Relaxed structures: MgSc5

In MgSc5, one Sc atom in 20 (site 1 of 3) was replaced by Mn or Lu. All runs used one cell of 24 atoms, in which the atoms and the lattice relaxed.

MgSc5 (P-6m2), relaxed in r2SCAN (VASP):
{"group": "P-6m2", "cell": {"a": 3.304, "c": 15.794}, "sites": [["Mg", "1d", "1/3", "2/3", 0.5], ["Sc", "1a", 0, 0, 0], ["Sc", "2g", 0, 0, 0.3286], ["Sc", "2h", "1/3", "2/3", 0.1646]]}

MgSc5 (P-6m2), relaxed in PBEsol (VASP):
{"group": "P-6m2", "cell": {"a": 3.24, "c": 15.62}, "sites": [["Mg", "1d", "1/3", "2/3", 0.5], ["Sc", "1a", 0, 0, 0], ["Sc", "2g", 0, 0, 0.3265], ["Sc", "2h", "1/3", "2/3", 0.164]]}

Mn substituting for Sc (site 1 of 3) in MgSc5 (P-6m2), 1 in 20, spin-polarized, relaxed in r2SCAN (VASP):
{"group": "P-6m2", "cell": {"a": 6.538, "c": 15.801}, "sites": [["Mg", "1f", "2/3", "1/3", 0.5], ["Mg", "3k", 0.1669, 0.3339, 0.5], ["Mn", "1a", 0, 0, 0], ["Sc", "2g", 0, 0, 0.3285], ["Sc", "2i", "2/3", "1/3", 0.1667], ["Sc", "3j", 0.5012, 0.0024, 0], ["Sc", "6n", 0.0011, 0.5006, 0.3275], ["Sc", "6n", 0.165, 0.3299, 0.1605]]}

Mn substituting for Sc (site 1 of 3) in MgSc5 (P-6m2), 1 in 20, spin-polarized, relaxed in PBEsol (VASP):
{"group": "P-6m2", "cell": {"a": 6.418, "c": 15.508}, "sites": [["Mg", "1f", "2/3", "1/3", 0.5], ["Mg", "3k", 0.1674, 0.3348, 0.5], ["Mn", "1a", 0, 0, 0], ["Sc", "2g", 0, 0, 0.3272], ["Sc", "2i", "2/3", "1/3", 0.1644], ["Sc", "3j", 0.5016, 0.0033, 0], ["Sc", "6n", 0.0004, 0.5002, 0.3243], ["Sc", "6n", 0.1641, 0.3283, 0.1582]]}

Lu substituting for Sc (site 1 of 3) in MgSc5 (P-6m2), 1 in 20, relaxed in r2SCAN (VASP):
{"group": "P-6m2", "cell": {"a": 6.623, "c": 15.835}, "sites": [["Lu", "1a", 0, 0, 0], ["Mg", "1f", "2/3", "1/3", 0.5], ["Mg", "3k", 0.1668, 0.3337, 0.5], ["Sc", "2g", 0, 0, 0.3293], ["Sc", "2i", "2/3", "1/3", 0.1643], ["Sc", "3j", 0.0011, 0.5005, 0], ["Sc", "6n", 0.0002, 0.5001, 0.3292], ["Sc", "6n", 0.1672, 0.3345, 0.1666]]}

Lu substituting for Sc (site 1 of 3) in MgSc5 (P-6m2), 1 in 20, relaxed in PBEsol (VASP):
{"group": "P-6m2", "cell": {"a": 6.493, "c": 15.66}, "sites": [["Lu", "1a", 0, 0, 0], ["Mg", "1f", "2/3", "1/3", 0.5], ["Mg", "3k", 0.1667, 0.3334, 0.5], ["Sc", "2g", 0, 0, 0.327], ["Sc", "2i", "2/3", "1/3", 0.164], ["Sc", "3j", 0.001, 0.5005, 0], ["Sc", "6n", 0.0002, 0.5001, 0.3271], ["Sc", "6n", 0.1673, 0.3345, 0.1657]]}
